Crystal record: Zr5Ti2N7 (R-3m)

The starting structure is that of ZrN (Fm-3m), with 2/7 of the Zr replaced by Ti in one ordered arrangement.

We optimised the atoms and lattice with plane-wave r2SCAN in our DFT code, keeping the symmetry. For comparison we relaxed it with PBEsol (our DFT code) and the machine-learned potential SevenNet-0.

Computing times, on virtual CPUs of a shared AMD EPYC server
Method | k-points | One run
r2SCAN (our DFT code) | 12×12×12 | 56 s on 4 CPUs
PBEsol (our DFT code) | 12×12×12 | 93 s on 2 CPUs
r2SCAN+SOC (our DFT code) | 12×12×12 | 1.9 min on 6 CPUs
SCAN+rVV10 (VASP) | 12×12×12 | not given
SevenNet-0 | n/a | under 1 s on 1 CPU
One run is the wall time to compute the 14-atom cell from scratch, at fixed geometry with those k-points, plus any analysis of its bands, orbitals and charges, which differs between methods.

The density of states is a broadened average over interpolated bands, and can be 20% or more from the value at the Fermi level itself.

The crystal is trigonal (R-3m). Its primitive cell in POSCAR format:
Zr5Ti2N7
1.0
-3.1824 0 0
1.5912 -2.756 0
1.5912 0.9187 18.0995
N Ti Zr
7 2 5
Direct
0.5682 0.7841 0.3522
0.1479 0.074 0.2219
0.7164 0.3582 0.0746
0.2836 0.6418 0.9254
0.8521 0.926 0.7781
0.4318 0.2159 0.6478
0 0.5 0.5
0.8582 0.4291 0.2873
0.1418 0.5709 0.7127
0.4324 0.7162 0.1487
0 0 0
0.5676 0.2838 0.8513
0.7166 0.8583 0.5748
0.2834 0.1417 0.4252

Formation energy (eV/atom): r2SCAN gives −1.907, PBEsol gives −1.895, SevenNet-0 gives −1.695
Bulk modulus (GPa): PBEsol gives 273, SevenNet-0 gives 260
Density of states within 0.4 eV of E_F (states/eV per atom): r2SCAN gives 0.35, PBEsol gives 0.35
Shear modulus (GPa): PBEsol gives 168, SevenNet-0 gives 105

At 0 K, PBEsol finds no imaginary vibration at the zone centre.